Relaxed structures: GaBSb2

In GaBSb2, one B atom in 18 (site 1 of 2) was replaced by Si or Zn. All runs used one cell of 72 atoms, in which the atoms and the lattice relaxed.

Si substituting for B (site 1 of 2) in GaBSb2 (P3m1), 1 in 18, relaxed in PBEsol:
{"group": "R3m", "cell": {"a": 11.981, "c": 40.009}, "sites": [["B", "3a", 0, 0, 0.2546], ["B", "3a", 0, 0, 0.5876], ["B", "9b", 0.2167, 0.4335, 0.6623], ["B", "9b", 0.2218, 0.4436, 0.3289], ["B", "9b", 0.2221, 0.4442, 0.9955], ["B", "18c", 0.0064, 0.3343, 0.254], ["Ga", "3a", 0, 0, 0.0738], ["Ga", "3a", 0, 0, 0.4111], ["Ga", "3a", 0, 0, 0.7449], ["Ga", "9b", 0.2206, 0.4412, 0.5035], ["Ga", "9b", 0.2208, 0.1104, 0.1695], ["Ga", "9b", 0.2213, 0.1107, 0.503], ["Ga", "18c", 0.0001, 0.3328, 0.745], ["Sb", "3a", 0, 0, 0.0072], ["Sb", "3a", 0, 0, 0.1974], ["Sb", "3a", 0, 0, 0.3455], ["Sb", "3a", 0, 0, 0.5305], ["Sb", "3a", 0, 0, 0.6791], ["Sb", "3a", 0, 0, 0.8615], ["Sb", "9b", 0.2076, 0.4153, 0.6057], ["Sb", "9b", 0.2182, 0.1091, 0.1042], ["Sb", "9b", 0.222, 0.111, 0.4382], ["Sb", "9b", 0.222, 0.444, 0.2715], ["Sb", "9b", 0.2221, 0.111, 0.2715], ["Sb", "9b", 0.2222, 0.4444, 0.4387], ["Sb", "18c", 0.0008, 0.3351, 0.8636], ["Sb", "18c", 0.0021, 0.3341, 0.3461], ["Si", "3a", 0, 0, 0.9261]]}

Zn substituting for B (site 1 of 2) in GaBSb2 (P3m1), 1 in 18, relaxed in PBEsol:
{"group": "R3m", "cell": {"a": 11.936, "c": 40.25}, "sites": [["B", "3a", 0, 0, 0.2545], ["B", "3a", 0, 0, 0.5878], ["B", "9b", 0.2198, 0.4397, 0.6622], ["B", "9b", 0.222, 0.4441, 0.3288], ["B", "9b", 0.2221, 0.4442, 0.9952], ["B", "18c", 0.0055, 0.3366, 0.2546], ["Ga", "3a", 0, 0, 0.0773], ["Ga", "3a", 0, 0, 0.4113], ["Ga", "3a", 0, 0, 0.745], ["Ga", "9b", 0.2201, 0.4402, 0.5013], ["Ga", "9b", 0.2217, 0.4434, 0.1704], ["Ga", "9b", 0.222, 0.444, 0.837], ["Ga", "18c", 0.0005, 0.3357, 0.7445], ["Sb", "3a", 0, 0, 0.0114], ["Sb", "3a", 0, 0, 0.1976], ["Sb", "3a", 0, 0, 0.3457], ["Sb", "3a", 0, 0, 0.5309], ["Sb", "3a", 0, 0, 0.6794], ["Sb", "3a", 0, 0, 0.8573], ["Sb", "9b", 0.2142, 0.4284, 0.6054], ["Sb", "9b", 0.2206, 0.4412, 0.4372], ["Sb", "9b", 0.2215, 0.1107, 0.4391], ["Sb", "9b", 0.2218, 0.1109, 0.1054], ["Sb", "9b", 0.2218, 0.4436, 0.9381], ["Sb", "9b", 0.2219, 0.4437, 0.2715], ["Sb", "18c", 0.0004, 0.3337, 0.0127], ["Sb", "18c", 0.0015, 0.334, 0.531], ["Zn", "3a", 0, 0, 0.92]]}

Zn substituting for B (site 1 of 2) in GaBSb2 (P3m1), 1 in 18, relaxed in r2SCAN:
{"group": "R3m", "cell": {"a": 12.016, "c": 40.435}, "sites": [["B", "3a", 0, 0, 0.4127], ["B", "3a", 0, 0, 0.7459], ["B", "9b", 0.1057, 0.5529, 0.6711], ["B", "9b", 0.1107, 0.5553, 0.0046], ["B", "9b", 0.1107, 0.5554, 0.338], ["B", "18c", 0.0019, 0.3297, 0.4125], ["Ga", "3a", 0, 0, 0.2546], ["Ga", "3a", 0, 0, 0.5882], ["Ga", "3a", 0, 0, 0.9222], ["Ga", "9b", 0.1075, 0.5537, 0.8319], ["Ga", "9b", 0.1102, 0.5551, 0.163], ["Ga", "9b", 0.1107, 0.5553, 0.4964], ["Ga", "18c", 0.0019, 0.3338, 0.5884], ["Sb", "3a", 0, 0, 0.1429], ["Sb", "3a", 0, 0, 0.3203], ["Sb", "3a", 0, 0, 0.4697], ["Sb", "3a", 0, 0, 0.6538], ["Sb", "3a", 0, 0, 0.8029], ["Sb", "3a", 0, 0, 0.988], ["Sb", "9b", 0.0955, 0.5477, 0.7279], ["Sb", "9b", 0.1083, 0.5541, 0.8961], ["Sb", "9b", 0.1102, 0.5551, 0.3952], ["Sb", "9b", 0.1103, 0.5552, 0.0619], ["Sb", "9b", 0.1109, 0.2217, 0.5611], ["Sb", "9b", 0.1109, 0.2218, 0.8947], ["Sb", "18c", 0.0003, 0.3335, 0.3201], ["Sb", "18c", 0.0005, 0.3347, 0.8028], ["Zn", "3a", 0, 0, 0.0803]]}
